Relaxed structures: In3GaAl2P6

The amount of Sn in In3GaAl2P6 was varied, by putting it in place of one P atom (site 4 of 6) in cells of 48 and 12 atoms. In each cell the atoms and the lattice relaxed.

In3GaAl2P6 (P3m1), relaxed in SCAN (VASP):
{"group": "P3m1", "cell": {"a": 4.011, "c": 19.705}, "sites": [["Al", "1a", 0, 0, 0.001], ["Al", "1c", "2/3", "1/3", 0.1574], ["Ga", "1b", "1/3", "2/3", 0.8436], ["In", "1a", 0, 0, 0.4996], ["In", "1b", "1/3", "2/3", 0.3235], ["In", "1c", "2/3", "1/3", 0.6768], ["P", "1a", 0, 0, 0.1211], ["P", "1a", 0, 0, 0.6284], ["P", "1b", "1/3", "2/3", 0.4518], ["P", "1b", "1/3", "2/3", 0.9643], ["P", "1c", "2/3", "1/3", 0.2763], ["P", "1c", "2/3", "1/3", 0.8063]]}

Sn substituting for P (site 4 of 6) in In3GaAl2P6 (P3m1), 4.17% Sn, spin-polarized, relaxed in PBEsol (VASP):
{"group": "P3m1", "cell": {"a": 8.02, "c": 19.896}, "sites": [["Al", "1a", 0, 0, 0.0009], ["Al", "1b", "1/3", "2/3", 0.1547], ["Al", "3d", 0.0004, 0.5002, 0.0014], ["Al", "3d", 0.3335, 0.1668, 0.1573], ["Ga", "1c", "2/3", "1/3", 0.8489], ["Ga", "3d", 0.1673, 0.3346, 0.845], ["In", "1a", 0, 0, 0.4855], ["In", "1b", "1/3", "2/3", 0.6775], ["In", "1c", "2/3", "1/3", 0.3241], ["In", "3d", 0.169, 0.3379, 0.3214], ["In", "3d", 0.345, 0.1725, 0.6832], ["In", "3d", 0.5004, 0.0007, 0.5003], ["P", "1a", 0, 0, 0.1206], ["P", "1b", "1/3", "2/3", 0.2718], ["P", "1b", "1/3", "2/3", 0.8064], ["P", "1c", "2/3", "1/3", 0.4522], ["P", "1c", "2/3", "1/3", 0.9669], ["P", "3d", 0.1669, 0.3338, 0.9643], ["P", "3d", 0.171, 0.3419, 0.4482], ["P", "3d", 0.3337, 0.1669, 0.2759], ["P", "3d", 0.3372, 0.1686, 0.8102], ["P", "3d", 0.5003, 0.0005, 0.1204], ["P", "3d", 0.5003, 0.0007, 0.629], ["Sn", "1a", 0, 0, 0.6207]]}

Sn substituting for P (site 4 of 6) in In3GaAl2P6 (P3m1), 16.7% Sn, relaxed in PBEsol (VASP):
12
Lattice="2.0023 0 3.468 2.0023 0 -3.468 0 20.6018 0" pbc="T T T"
In 2.002 6.497 -1.156
P 2.002 9.026 -1.156
Ga 2.002 17.608 -1.156
P 2.002 19.979 -1.156
Al 0 0.104 0
P 0 2.475 0
In 0 9.985 0
Sn 0 12.793 0
Al 2.002 3.2 1.156
P 2.002 5.552 1.156
In 2.002 14.361 1.156
P 2.002 16.879 1.156

Sn substituting for P (site 4 of 6) in In3GaAl2P6 (P3m1), 16.7% Sn, relaxed in SCAN (VASP):
12
Lattice="2.0051 0 3.473 2.0051 0 -3.473 0 20.5846 0" pbc="T T T"
In 2.005 6.479 -1.158
P 2.005 9.017 -1.158
Ga 2.005 17.611 -1.158
P 2.005 19.978 -1.158
Al 0 0.11 0
P 0 2.473 0
In 0 9.986 0
Sn 0 12.791 0
Al 2.005 3.197 1.158
P 2.005 5.536 1.158
In 2.005 14.325 1.158
P 2.005 16.859 1.158
